GeSn2S2Se4 (P3m1)

This crystal was derived from TiSn2S2Se4 (P3m1; itself made from SnSe2 by substitution) by replacing Ti by Ge.

The geometry is from rev-vdW-DF2 (VASP, 500 eV cutoff) under symmetry constraints.

Computing times, on virtual CPUs of a shared server
Method | k-points | One run
rev-vdW-DF2 (VASP) | 10×10×2 | 2 min on 12 CPUs
One run is the wall time to compute the 9-atom cell from scratch, at fixed geometry with those k-points, plus any analysis of its bands, orbitals and charges, which differs between methods.

The formation energy's elemental references include the S8 molecule.

The crystal is trigonal (P3m1). Its primitive cell in POSCAR format:
GeSn2S2Se4
1.0
1.8633 3.2273 0
1.8633 -3.2273 0
0 0 -18.0246
S Ge Se Sn
2 1 4 2
Direct
0.6667 0.3333 0.2556
0.3333 0.6667 0.419
0 0 0.6623
0.3333 0.6667 0.0916
0.6667 0.3333 0.5796
0.6667 0.3333 0.9089
0.3333 0.6667 0.7453
0 0 0.0004
0 0 0.3373

Ge has 6 Se at 2.62 Å.

Property | rev-vdW-DF2
Band gap (eV) | 0.02
Formation energy (eV/atom) | −0.312
Volume per atom (Å³) | 24.09